Relaxed structures: AgGaTe2

In AgGaTe2, one Ag atom in 8 was replaced by Be, Er or Lu. All runs used one cell of 32 atoms, in which the atoms and the lattice relaxed.

AgGaTe2 (I-42d), relaxed in r2SCAN+SOC (our DFT code) (doubtful: the k-mesh, or the interpolation on it, may be too coarse):
{"group": "I-42d", "cell": {"a": 6.398, "c": 12.033}, "sites": [["Ag", "4a", 0, 0, 0], ["Ga", "4b", 0, 0, 0.5], ["Te", "8d", 0.2298, 0.75, 0.625]]}

AgGaTe2 (I-42d), relaxed in mBEEF (VASP):
{"group": "I-42d", "cell": {"a": 6.395, "c": 12.054}, "sites": [["Ag", "4a", 0, 0, 0], ["Ga", "4b", 0, 0, 0.5], ["Te", "8d", 0.2318, 0.75, 0.625]]}

Be substituting for Ag in AgGaTe2 (I-42d), 1 in 8, relaxed in r2SCAN (our DFT code) (doubtful: the k-mesh, or the interpolation on it, may be too coarse):
{"group": "I-4", "cell": {"a": 8.986, "c": 24.065}, "sites": [["Ag", "2a", 0, 0, 0], ["Ag", "2c", 0, 0.5, 0.25], ["Ag", "2d", 0, 0.5, 0.75], ["Ag", "8g", 0.2444, 0.7543, 0.3771], ["Be", "2b", 0, 0, 0.5], ["Ga", "4e", 0, 0, 0.2442], ["Ga", "4f", 0, 0.5, 0.0002], ["Ga", "8g", 0.2386, 0.7532, 0.6243], ["Te", "8g", 0.0059, 0.7628, 0.6906], ["Te", "8g", 0.0103, 0.2332, 0.4433], ["Te", "8g", 0.0106, 0.2599, 0.9365], ["Te", "8g", 0.0119, 0.753, 0.1832]]}

Be substituting for Ag in AgGaTe2 (I-42d), 1 in 8, relaxed in PBEsol (our DFT code) (doubtful: the k-mesh, or the interpolation on it, may be too coarse):
{"group": "I-4", "cell": {"a": 8.878, "c": 23.991}, "sites": [["Ag", "2a", 0, 0, 0], ["Ag", "2c", 0, 0.5, 0.25], ["Ag", "2d", 0, 0.5, 0.75], ["Ag", "8g", 0.2429, 0.7553, 0.3771], ["Be", "2b", 0, 0, 0.5], ["Ga", "4e", 0, 0, 0.2439], ["Ga", "4f", 0, 0.5, 0.5017], ["Ga", "8g", 0.2398, 0.7536, 0.6244], ["Te", "8g", 0.0041, 0.76, 0.6901], ["Te", "8g", 0.0074, 0.2557, 0.9362], ["Te", "8g", 0.008, 0.2346, 0.4438], ["Te", "8g", 0.0087, 0.7488, 0.1829]]}

Be substituting for Ag in AgGaTe2 (I-42d), 1 in 8, relaxed in r2SCAN+SOC (our DFT code) (doubtful: the k-mesh, or the interpolation on it, may be too coarse):
{"group": "I-4", "cell": {"a": 8.986, "c": 24.099}, "sites": [["Ag", "2a", 0, 0, 0], ["Ag", "2c", 0, 0.5, 0.25], ["Ag", "2d", 0, 0.5, 0.75], ["Ag", "8g", 0.2444, 0.7543, 0.3771], ["Be", "2b", 0, 0, 0.5], ["Ga", "4e", 0, 0, 0.2442], ["Ga", "4f", 0, 0.5, 0.0002], ["Ga", "8g", 0.2386, 0.7532, 0.6243], ["Te", "8g", 0.0057, 0.7627, 0.6906], ["Te", "8g", 0.0102, 0.233, 0.4433], ["Te", "8g", 0.0104, 0.2597, 0.9365], ["Te", "8g", 0.0117, 0.7528, 0.1832]]}

Be substituting for Ag in AgGaTe2 (I-42d), 1 in 8, relaxed in HSE06 (our DFT code):
{"group": "I-4", "cell": {"a": 8.952, "c": 24.297}, "sites": [["Ag", "2a", 0, 0, 0], ["Ag", "2c", 0, 0.5, 0.25], ["Ag", "2d", 0, 0.5, 0.75], ["Ag", "8g", 0.2441, 0.754, 0.3771], ["Be", "2b", 0, 0, 0.5], ["Ga", "4e", 0, 0, 0.2444], ["Ga", "4f", 0, 0.5, 0.0004], ["Ga", "8g", 0.2382, 0.7531, 0.6243], ["Te", "8g", 0.006, 0.7629, 0.6905], ["Te", "8g", 0.0108, 0.232, 0.4434], ["Te", "8g", 0.0109, 0.2602, 0.9365], ["Te", "8g", 0.0124, 0.7533, 0.1834]]}

Lu substituting for Ag in AgGaTe2 (I-42d), 1 in 8, relaxed in r2SCAN (our DFT code) (doubtful: the k-mesh, or the interpolation on it, may be too coarse):
{"group": "I-4", "cell": {"a": 9.087, "c": 24.559}, "sites": [["Ag", "2a", 0, 0, 0], ["Ag", "2c", 0, 0.5, 0.25], ["Ag", "2d", 0, 0.5, 0.75], ["Ag", "8g", 0.2361, 0.7475, 0.8737], ["Ga", "4e", 0, 0, 0.2495], ["Ga", "4f", 0, 0.5, 0.0021], ["Ga", "8g", 0.2423, 0.2518, 0.8712], ["Lu", "2b", 0, 0, 0.5], ["Te", "8g", 0.0076, 0.759, 0.1882], ["Te", "8g", 0.0088, 0.7585, 0.6895], ["Te", "8g", 0.0092, 0.2549, 0.4309], ["Te", "8g", 0.0154, 0.2584, 0.9377]]}

Lu substituting for Ag in AgGaTe2 (I-42d), 1 in 8, relaxed in PBEsol (our DFT code) (doubtful: the k-mesh, or the interpolation on it, may be too coarse):
{"group": "I-4", "cell": {"a": 8.996, "c": 24.326}, "sites": [["Ag", "2a", 0, 0, 0], ["Ag", "2c", 0, 0.5, 0.25], ["Ag", "2d", 0, 0.5, 0.75], ["Ag", "8g", 0.2437, 0.7459, 0.8748], ["Ga", "4e", 0, 0, 0.2496], ["Ga", "4f", 0, 0.5, 0.5017], ["Ga", "8g", 0.2409, 0.2496, 0.8709], ["Lu", "2b", 0, 0, 0.5], ["Te", "8g", 0.0013, 0.7565, 0.1881], ["Te", "8g", 0.0049, 0.7566, 0.689], ["Te", "8g", 0.0079, 0.2542, 0.9374], ["Te", "8g", 0.0087, 0.2621, 0.4328]]}

Lu substituting for Ag in AgGaTe2 (I-42d), 1 in 8, relaxed in r2SCAN+SOC (our DFT code) (doubtful: the k-mesh, or the interpolation on it, may be too coarse):
{"group": "I-4", "cell": {"a": 9.083, "c": 24.608}, "sites": [["Ag", "2a", 0, 0, 0], ["Ag", "2c", 0, 0.5, 0.25], ["Ag", "2d", 0, 0.5, 0.75], ["Ag", "8g", 0.236, 0.7474, 0.8738], ["Ga", "4e", 0, 0, 0.2495], ["Ga", "4f", 0, 0.5, 0.0021], ["Ga", "8g", 0.2423, 0.2519, 0.8711], ["Lu", "2b", 0, 0, 0.5], ["Te", "8g", 0.0072, 0.7588, 0.1882], ["Te", "8g", 0.0084, 0.7583, 0.6895], ["Te", "8g", 0.0091, 0.2545, 0.4309], ["Te", "8g", 0.0156, 0.2582, 0.9377]]}

Lu substituting for Ag in AgGaTe2 (I-42d), 1 in 8, relaxed in HSE06 (our DFT code):
{"group": "I-4", "cell": {"a": 9.068, "c": 24.86}, "sites": [["Ag", "2a", 0, 0, 0], ["Ag", "2c", 0, 0.5, 0.25], ["Ag", "2d", 0, 0.5, 0.75], ["Ag", "8g", 0.2382, 0.7466, 0.8746], ["Ga", "4e", 0, 0, 0.2492], ["Ga", "4f", 0, 0.5, 0.0005], ["Ga", "8g", 0.2419, 0.2523, 0.8699], ["Lu", "2b", 0, 0, 0.5], ["Te", "8g", 0.0067, 0.7592, 0.1885], ["Te", "8g", 0.0075, 0.7594, 0.69], ["Te", "8g", 0.0125, 0.2557, 0.4307], ["Te", "8g", 0.0175, 0.2564, 0.9365]]}

Lu substituting for Ag in AgGaTe2 (I-42d), 1 in 8, relaxed in BLYP (SIESTA) (doubtful: the k-mesh, or the interpolation on it, may be too coarse):
{"group": "I-4", "cell": {"a": 9.425, "c": 25.797}, "sites": [["Ag", "2a", 0, 0, 0], ["Ag", "2c", 0, 0.5, 0.25], ["Ag", "2d", 0, 0.5, 0.75], ["Ag", "8g", 0.2457, 0.7467, 0.8752], ["Ga", "4e", 0, 0, 0.2486], ["Ga", "4f", 0, 0.5, 0.5047], ["Ga", "8g", 0.242, 0.2524, 0.8696], ["Lu", "2b", 0, 0, 0.5], ["Te", "8g", 0.0056, 0.7591, 0.69], ["Te", "8g", 0.0058, 0.7562, 0.1883], ["Te", "8g", 0.0128, 0.2502, 0.9348], ["Te", "8g", 0.0142, 0.2554, 0.4341]]}
